AgLaRu2Ge2 (P4mm)

AgLaRu2Ge2 was built from MgLaRu2Ge2 (P4mm) by replacing Mg by Ag.

We optimised the atoms and lattice with plane-wave r2SCAN in our DFT code, keeping the symmetry. For comparison we relaxed it with the hybrid HSE06 (our DFT code).

Computing times, on virtual CPUs of a shared AMD EPYC server
Method | k-points | One run
r2SCAN (our DFT code) | 9×9×6 | 57 s on 1 CPU
rMS-RPBEl (VASP) | 9×9×6 | not given
r2SCAN+rVV10 (VASP) | 9×9×6 | not given
HSE06 (our DFT code) | 7×7×5 | 55 s on 4 CPUs
One run is the wall time to compute the 6-atom cell from scratch, at fixed geometry with those k-points, plus any analysis of its bands, orbitals and charges, which differs between methods.

The plasma energy is the unscreened one, from the bands' slopes on the Fermi surface, which was sampled on a fine grid of its own, and not on the k-mesh. It is not the plasmon's energy, which is shifted by transitions between bands. Among metals that have been measured, Drude fits to optical data mostly come within 10% of such values for simple and noble metals. They are up to about 40% lower for transition metals and their compounds, and lower still for strongly correlated ones. The mean over directions is a root mean square, and can be far from the value in any one direction: here the values in the basal plane and along c differ by a factor of up to 1.8. The product ρλ of resistivity and mean free path follows from the Fermi surface alone, which was sampled on a fine grid of its own, and not on the k-mesh. It assumes one mean free path λ for all electrons, and gives neither ρ nor λ by itself. The smaller it is, the less resistivity a thin film's or wire's surfaces add. As a guide to real films it is rough: among metals that have been measured, fits to resistivity against thickness match it for some, and are larger for most, at times tenfold. The mean over directions is a harmonic one, and can be far from the value in any one direction: here the values in the basal plane and along c differ by a factor of up to 2.9. HSE06 tends to make a metal's bands too wide and its moments too large, so a GGA is often nearer to measurement.

Tetragonal, P4mm (No. 99), with a = 4.278 Å, c = 6.372 Å
Ag 1b (1/2, 1/2, 0.328)
Ge 1a (0, 0, 0.491), 1b (1/2, 1/2, 0.868)
Ru 2c (0, 1/2, 0.666)
La 1a (0, 0, 0.014)

Property | r2SCAN | HSE06
Formation energy (eV/atom) | −0.470 | −0.564
Volume per atom (Å³) | 19.44 | 19.35
Drude plasma energy (mean over directions), in eV | 2.11 | n/a
Resistivity times mean free path, ρλ (mean over directions), in 10⁻¹⁶ Ω m² | 37.5 | n/a

It has no band gap in r2SCAN. It has none in HSE06 either.

At 0 K, r2SCAN finds no imaginary vibration in a supercell of 108 atoms.